Relaxed structures: CdTiO2Cl2

In CdTiO2Cl2, every Cd atom was replaced by Ca, Zn or Hg. Each began in the structure of CdTiO2Cl2, and the atoms and the lattice relaxed within its symmetry.

CdTiO2Cl2 (Pmm2), unstable to distortion according to a learned potential, relaxed in vdW-DF-cx (SIESTA):
{"group": "Pmm2", "cell": {"a": 3.389, "b": 3.753, "c": 8.608}, "sites": [["Cd", "1a", 0, 0, 0.1518], ["Cl", "1b", 0, 0.5, 0.6775], ["Cl", "1c", 0.5, 0, 0.3611], ["O", "1b", 0, 0.5, 0.0111], ["O", "1c", 0.5, 0, 0.9138], ["Ti", "1d", 0.5, 0.5, 0.8848]]}

CaTiO2Cl2 (Pmm2), unstable to distortion according to a learned potential, relaxed in vdW-DF-cx (SIESTA):
{"group": "Pmm2", "cell": {"a": 3.414, "b": 3.839, "c": 8.477}, "sites": [["Ca", "1a", 0, 0, 0.1393], ["Cl", "1b", 0, 0.5, 0.6759], ["Cl", "1c", 0.5, 0, 0.3647], ["O", "1b", 0, 0.5, 0.0049], ["O", "1c", 0.5, 0, 0.9291], ["Ti", "1d", 0.5, 0.5, 0.8861]]}

ZnTiO2Cl2 (Pmm2), relaxed in vdW-DF-cx (SIESTA):
{"group": "Pmm2", "cell": {"a": 3.336, "b": 3.72, "c": 8.13}, "sites": [["Cl", "1b", 0, 0.5, 0.6725], ["Cl", "1c", 0.5, 0, 0.3371], ["O", "1b", 0, 0.5, 0.0301], ["O", "1c", 0.5, 0, 0.9239], ["Ti", "1d", 0.5, 0.5, 0.8929], ["Zn", "1a", 0, 0, 0.1434]]}

HgTiO2Cl2 (Pmm2), unstable to distortion according to a learned potential, relaxed in vdW-DF-cx (SIESTA):
{"group": "Pmm2", "cell": {"a": 3.385, "b": 3.732, "c": 8.789}, "sites": [["Cl", "1b", 0, 0.5, 0.6778], ["Cl", "1c", 0.5, 0, 0.3719], ["Hg", "1a", 0, 0, 0.158], ["O", "1b", 0, 0.5, 0.0068], ["O", "1c", 0.5, 0, 0.9046], ["Ti", "1d", 0.5, 0.5, 0.8808]]}

ZnTiO2Cl2 (Pmm2), held on the lattice of CdTiO2Cl2, relaxed in PBE+D3(BJ) (VASP):
{"group": "Pmm2", "cell": {"a": 3.395, "b": 3.757, "c": 8.537}, "sites": [["Cl", "1b", 0, 0.5, 0.6897], ["Cl", "1c", 0.5, 0, 0.3167], ["O", "1b", 0, 0.5, 0.0289], ["O", "1c", 0.5, 0, 0.9266], ["Ti", "1d", 0.5, 0.5, 0.9002], ["Zn", "1a", 0, 0, 0.138]]}

ZnTiO2Cl2 (Pmm2), held on the lattice of CdTiO2Cl2, relaxed in vdW-DF-cx (SIESTA):
{"group": "Pmm2", "cell": {"a": 3.389, "b": 3.753, "c": 8.607}, "sites": [["Cl", "1b", 0, 0.5, 0.6926], ["Cl", "1c", 0.5, 0, 0.3156], ["O", "1b", 0, 0.5, 0.0273], ["O", "1c", 0.5, 0, 0.9291], ["Ti", "1d", 0.5, 0.5, 0.901], ["Zn", "1a", 0, 0, 0.1344]]}
